Trigonal BiAs3S2Te4 from first principles

This crystal was derived from BiSb3S2Te4 (R3m; itself made from BiSb3Te6 by substitution) by replacing Sb by As.

The geometry is from r2SCAN+D3(BJ) (our DFT code, 500 eV cutoff) under symmetry constraints. Values from the hybrid HSE06+D3(BJ) (our DFT code) and rVV10 (our DFT code) follow a separate relaxation.

Computing times, on virtual CPUs of a shared AMD EPYC server
Method | k-points | One run
r2SCAN+D3(BJ) (our DFT code) | 7×7×7 | 2.6 min on 1 CPU
rVV10 (our DFT code) | 7×7×7 | 1.8 min on 1 CPU
r2SCAN+D3(BJ)-ATM (our DFT code) | 7×7×7 | 98 s on 1 CPU
TASK (VASP) | 7×7×7 | not given
HISS (our DFT code) | 4×4×4 | 67 s on 4 CPUs
HSE06+D3(BJ) (our DFT code) | 4×4×4 | 1.8 min on 2 CPUs
One run is the wall time to compute the 10-atom cell from scratch, at fixed geometry with those k-points, plus any analysis of its bands, orbitals and charges, which differs between methods. Semilocal runs correct the energies, forces and stresses of HSE06+D3(BJ) (our DFT code) for a coarse k-mesh, and a single run's time leaves them out.

A machine-learned potential finds that this structure, once disturbed, distorts and gains at least 8 meV per atom. Spin-orbit coupling is left out of the properties listed below, though the crystal holds Bi and Te. The formation energy's elemental references include the S8 molecule. HSE06+D3(BJ) (our DFT code): In tests on layered crystals, this functional made a layer's own lattice about 1% too small, and put the layers about 3% too close. The HSE06+D3(BJ) k-mesh is coarse, which can put its gap about 0.05 eV off.

data_BiAs3S2Te4
_symmetry_space_group_name_H-M 'R3m'
_symmetry_Int_Tables_number 160
_cell_length_a 4.007
_cell_length_b 4.007
_cell_length_c 57.06
_cell_angle_alpha 90
_cell_angle_beta 90
_cell_angle_gamma 120
loop_
_atom_site_label
_atom_site_fract_x
_atom_site_fract_y
_atom_site_fract_z
S1 0 0 0.8942
S2 0 0 0.3899
As1 0 0 0.7022
As2 0 0 0.3035
As3 0 0 0.7964
Te1 0 0 0.6088
Te2 0 0 0.1023
Te3 0 0 0.0042
Te4 0 0 0.497
Bi1 0 0 0.2015

At 0 K, r2SCAN+D3(BJ) finds it unstable, with imaginary vibration at the zone centre (down to 90i cm⁻¹).

Method | Band gap (eV) | Formation energy (eV/atom) | Volume per atom (Å³) | Harmonic-mean electron mass (m_e)
r2SCAN+D3(BJ) | 0.42 | −0.070 | 26.45 | 0.122
HSE06+D3(BJ) | 0.55 | −0.081 | 24.76 | 0.106
rVV10 | 0.20 | −0.095 | 27.74 | n/a

In r2SCAN+D3(BJ) the gap is nearly direct; the valence edge is mainly Te p and S p.